Relaxed structures: K2Li2ThS4

In K2Li2ThS4, one S atom in 16 (next to 1 Li) was replaced by P or Se. All runs used one cell of 36 atoms, in which the atoms and the lattice relaxed.

K2Li2ThS4 (C2/m), relaxed in HSE06:
{"group": "C2/m", "cell": {"a": 14.963, "b": 4.144, "c": 7.558, "beta": 110.62}, "sites": [["K", "4i", 0.1403, 0, 0.5656], ["Li", "4i", 0.184, 0.5, 0.9893], ["S", "4i", 0.0187, 0.5, 0.7668], ["S", "4i", 0.1976, 0, 0.1678], ["Th", "2a", 0, 0, 0]]}

P substituting for S (next to 1 Li) in K2Li2ThS4 (C2/m), 1 in 16, spin-polarized, relaxed in HSE06:
36
Lattice="0 -8.335 0 2.6603 -4.1675 -7.1131 12.2619 4.1675 7.0619" pbc="T T T"
Th 2.659 -8.335 -7.111
Th 2.675 -4.167 -7.103
K 6.869 -10.366 -4.034
K 6.869 -6.304 -4.034
K 3.22 -8.335 -3.112
K 3.246 -4.167 -3.107
S 8.349 -8.335 -1.67
S 8.357 -4.167 -1.694
S 0.888 -6.252 -1.646
S 0.888 -2.082 -1.646
S 12.427 -8.335 -1.211
S 4.943 -6.242 -1.236
S 12.411 -4.167 -1.212
S 4.943 -2.093 -1.236
Li 10.224 -8.335 -0.102
Li 2.781 -6.248 -0.085
Li 10.233 -4.167 -0.107
Li 2.781 -2.087 -0.085
Li 4.703 -8.335 -0.048
Li 12.152 -6.256 0.045
Th 7.451 -6.225 -0.048
Li 4.675 -4.167 0.039
Th 7.451 -2.11 -0.048
Li 12.152 -2.079 0.045
S 9.959 -6.257 1.158
S 2.509 -4.167 1.177
S 9.959 -2.078 1.158
S 2.557 0 1.167
S 14.044 -6.254 1.609
S 6.542 -4.167 1.607
S 14.044 -2.081 1.609
P 6.631 0 1.748
K 11.662 -4.167 3.05
K 11.656 0 3.051
K 8.043 -2.112 4.01
K 8.043 2.112 4.01

P substituting for S (next to 1 Li) in K2Li2ThS4 (C2/m), 1 in 16, spin-polarized, relaxed in PBEsol:
36
Lattice="0 -8.2826 0 2.5883 -4.1413 -6.9101 12.2485 4.1413 6.98" pbc="T T T"
K 6.772 -10.31 -3.876
K 6.772 -6.255 -3.876
K 3.185 -8.283 -2.99
K 3.196 -4.141 -2.991
S 8.274 -8.283 -1.56
S 0.888 -6.216 -1.633
S 8.29 -4.141 -1.648
S 0.888 -2.067 -1.633
S 4.92 -6.204 -1.168
S 4.92 -2.078 -1.168
S 12.354 -8.283 -1.108
S 12.357 -4.141 -1.131
Li 2.752 -6.215 -0.061
Li 10.175 -4.141 -0.065
Li 2.752 -2.067 -0.061
Li 10.152 -8.283 -0.013
Th 7.401 -6.191 0.044
Th 0.003 -4.141 -0.006
Th 7.401 -2.092 0.044
Th 0.009 0 0.005
Li 12.099 -6.208 0.126
Li 4.655 -4.141 0.082
Li 12.099 -2.074 0.126
Li 4.695 0 0.07
S 9.916 -6.192 1.199
S 2.489 -4.141 1.186
S 9.916 -2.091 1.199
S 2.51 0 1.19
S 13.957 -6.21 1.702
S 6.501 -4.141 1.68
S 13.957 -2.073 1.702
P 6.6 0 1.794
K 11.624 0 3.043
K 11.638 -4.141 3.05
K 8.054 -2.098 3.967
K 8.054 2.098 3.967

P substituting for S (next to 1 Li) in K2Li2ThS4 (C2/m), 1 in 16, spin-polarized, relaxed in r2SCAN:
36
Lattice="0 -8.3531 0 2.6536 -4.1766 -7.0639 12.2983 4.1766 7.0382" pbc="T T T"
Th 2.669 -4.177 -7.054
K 6.87 -10.387 -3.985
K 6.87 -6.319 -3.985
K 3.216 -8.353 -3.09
K 3.237 -4.177 -3.086
S 0.896 -6.268 -1.652
S 8.368 -4.177 -1.69
S 0.896 -2.085 -1.652
S 8.363 -8.353 -1.646
S 12.45 -8.353 -1.193
S 4.951 -6.254 -1.233
S 12.438 -4.177 -1.205
S 4.951 -2.099 -1.233
Li 10.246 -8.353 -0.081
Li 2.79 -6.265 -0.082
Li 10.257 -4.177 -0.101
Li 2.79 -2.088 -0.082
Li 4.72 -8.353 -0.021
Th 7.46 -6.239 -0.024
Th 0.001 -4.177 -0.002
Li 4.681 -4.177 0.044
Th 7.46 -2.114 -0.024
Li 12.176 -6.266 0.061
Li 12.176 -2.087 0.061
S 9.987 -6.261 1.17
S 2.515 -4.177 1.182
S 9.987 -2.092 1.17
S 2.559 0 1.18
S 14.066 -6.265 1.635
S 6.545 -4.177 1.634
S 14.066 -2.088 1.635
P 6.641 0 1.757
K 11.694 0 3.049
K 11.705 -4.177 3.053
K 8.069 -2.119 3.995
K 8.069 2.119 3.995

P substituting for S (next to 1 Li) in K2Li2ThS4 (C2/m), 1 in 16, spin-polarized, relaxed in r2SCAN+rVV10:
36
Lattice="0 -8.3119 0 2.6284 -4.156 -6.9843 12.2551 4.156 6.9866" pbc="T T T"
Th 2.642 -4.156 -6.975
K 6.826 -10.335 -3.928
K 6.826 -6.289 -3.928
K 3.198 -8.312 -3.052
K 3.215 -4.156 -3.054
S 0.9 -6.237 -1.652
S 8.33 -4.156 -1.683
S 0.9 -2.075 -1.652
S 8.326 -8.312 -1.623
S 12.389 -8.312 -1.175
S 4.925 -6.223 -1.223
S 12.381 -4.156 -1.193
S 4.925 -2.089 -1.223
Li 10.2 -8.312 -0.056
Li 2.777 -6.235 -0.073
Li 10.214 -4.156 -0.09
Li 2.777 -2.077 -0.073
Th 7.424 -6.208 -0.005
Th 0.001 -4.156 -0.004
Th 7.424 -2.104 -0.005
Li 4.699 0 0.002
Li 12.121 -6.234 0.078
Li 4.656 -4.156 0.051
Li 12.121 -2.078 0.078
S 9.947 -6.224 1.185
S 2.505 -4.156 1.191
S 9.947 -2.088 1.185
S 2.545 0 1.192
S 13.993 -6.234 1.66
S 6.507 -4.156 1.653
S 13.993 -2.078 1.66
P 6.605 0 1.772
K 11.663 -4.156 3.043
K 11.649 0 3.041
K 8.048 -2.114 3.963
K 8.048 2.114 3.963

Se substituting for S (next to 1 Li) in K2Li2ThS4 (C2/m), 1 in 16, relaxed in HSE06:
36
Lattice="0 -8.317 0 2.6668 -4.1585 -7.1062 12.3135 4.1585 7.0634" pbc="T T T"
K 6.865 -10.373 -4.029
K 6.865 -6.261 -4.029
K 3.248 -8.317 -3.099
K 3.256 -4.158 -3.096
S 8.38 -8.317 -1.664
S 0.895 -6.238 -1.659
S 8.395 -4.158 -1.668
S 0.895 -2.079 -1.659
S 12.465 -8.317 -1.22
S 4.98 -6.237 -1.208
S 12.471 -4.158 -1.228
S 4.98 -2.08 -1.208
Li 10.272 -8.317 -0.099
Li 2.784 -6.237 -0.091
Li 10.29 -4.158 -0.109
Li 2.784 -2.08 -0.091
Th 0.001 -8.317 -0.006
Th 7.502 -6.217 -0.034
Li 12.202 -6.236 0.038
Th 7.502 -2.1 -0.034
Li 12.202 -2.081 0.038
Li 4.682 0 0.039
Li 4.707 -4.158 0.056
S 10.014 -6.231 1.148
S 10.014 -2.086 1.148
S 2.516 -4.158 1.169
S 2.508 0 1.169
S 14.09 -6.236 1.603
S 6.596 -4.158 1.623
S 14.09 -2.081 1.603
Se 6.571 0 1.776
K 11.728 -4.158 3.041
K 11.715 0 3.042
K 8.1 -2.106 4.008
K 8.1 2.106 4.008
Th 12.315 0 7.055

Se substituting for S (next to 1 Li) in K2Li2ThS4 (C2/m), 1 in 16, relaxed in PBEsol:
36
Lattice="0 -8.2643 0 2.6149 -4.1321 -6.9766 12.2299 4.1321 6.9933" pbc="T T T"
K 6.794 -10.304 -3.932
K 6.794 -6.224 -3.932
K 3.199 -8.264 -3.036
K 3.208 -4.132 -3.033
S 8.306 -8.264 -1.626
S 0.886 -6.199 -1.648
S 8.32 -4.132 -1.632
S 0.886 -2.065 -1.648
S 12.352 -8.264 -1.169
S 4.933 -6.197 -1.188
S 12.357 -4.132 -1.179
S 4.933 -2.067 -1.188
Li 10.171 -8.264 -0.055
Li 2.751 -6.197 -0.077
Li 10.188 -4.132 -0.067
Li 2.751 -2.067 -0.077
Th 0.001 -8.264 -0.005
Th 7.434 -6.178 -0.006
Th 7.434 -2.086 -0.006
Li 12.099 -6.196 0.086
Li 4.671 -4.132 0.073
Li 12.099 -2.068 0.086
Li 4.649 0 0.055
S 9.923 -6.191 1.189
S 2.493 -4.132 1.18
S 9.923 -2.073 1.189
S 2.488 0 1.181
S 6.536 -4.132 1.642
S 13.963 -6.197 1.654
S 13.963 -2.068 1.654
Se 6.513 0 1.79
K 11.642 -4.132 3.039
K 11.63 0 3.038
K 8.036 -2.095 3.971
K 8.036 2.095 3.971
Th 12.231 0 6.986

Se substituting for S (next to 1 Li) in K2Li2ThS4 (C2/m), 1 in 16, relaxed in r2SCAN:
36
Lattice="0 -8.3328 0 2.6666 -4.1664 -7.0793 12.3321 4.1664 7.0438" pbc="T T T"
K 6.88 -10.391 -4.002
K 6.88 -6.274 -4.002
K 3.241 -8.333 -3.094
K 3.249 -4.166 -3.092
S 8.398 -8.333 -1.669
S 0.901 -6.25 -1.666
S 8.411 -4.166 -1.672
S 0.901 -2.083 -1.666
S 12.478 -8.333 -1.219
S 4.982 -6.249 -1.214
S 12.483 -4.166 -1.229
S 4.982 -2.084 -1.214
Li 10.288 -8.333 -0.092
Li 2.79 -6.248 -0.089
Li 10.304 -4.166 -0.103
Li 2.79 -2.084 -0.089
Th 0.001 -8.333 -0.005
Th 7.511 -6.229 -0.031
Li 12.214 -6.248 0.045
Th 7.511 -2.103 -0.031
Li 12.214 -2.085 0.045
Li 4.686 0 0.038
Li 4.71 -4.166 0.057
S 10.029 -6.243 1.162
S 2.521 -4.166 1.178
S 10.029 -2.09 1.162
S 2.515 0 1.178
S 14.102 -6.248 1.619
S 6.598 -4.166 1.633
S 14.102 -2.085 1.619
Se 6.574 0 1.778
K 11.754 -4.166 3.045
K 11.741 0 3.045
K 8.103 -2.112 3.99
K 8.103 2.112 3.99
Th 12.333 0 7.036

Se substituting for S (next to 1 Li) in K2Li2ThS4 (C2/m), 1 in 16, relaxed in r2SCAN+rVV10:
36
Lattice="0 -8.2895 0 2.6445 -4.1447 -7.0124 12.2746 4.1447 6.9942" pbc="T T T"
K 6.841 -10.335 -3.953
K 6.841 -6.244 -3.953
K 3.219 -8.289 -3.068
K 3.226 -4.145 -3.065
S 8.362 -8.289 -1.663
S 0.903 -6.218 -1.666
S 8.374 -4.145 -1.665
S 0.903 -2.072 -1.666
S 12.409 -8.289 -1.209
S 4.951 -6.216 -1.214
S 12.413 -4.145 -1.22
S 4.951 -2.073 -1.214
Li 10.235 -8.289 -0.077
Li 2.777 -6.216 -0.083
Li 10.251 -4.145 -0.088
Li 2.777 -2.073 -0.083
Th 0.001 -8.289 -0.004
Th 7.471 -6.197 -0.024
Th 7.471 -2.092 -0.024
Li 4.659 0 0.04
Li 12.147 -6.215 0.057
Li 4.683 -4.145 0.061
Li 12.147 -2.074 0.057
S 9.978 -6.21 1.18
S 2.511 -4.145 1.186
S 9.978 -2.079 1.18
S 2.506 0 1.188
S 14.02 -6.215 1.637
S 6.556 -4.145 1.642
S 14.02 -2.074 1.637
Se 6.533 0 1.781
K 11.697 -4.145 3.037
K 11.686 0 3.035
K 8.065 -2.104 3.958
K 8.065 2.104 3.958
Th 12.275 0 6.986
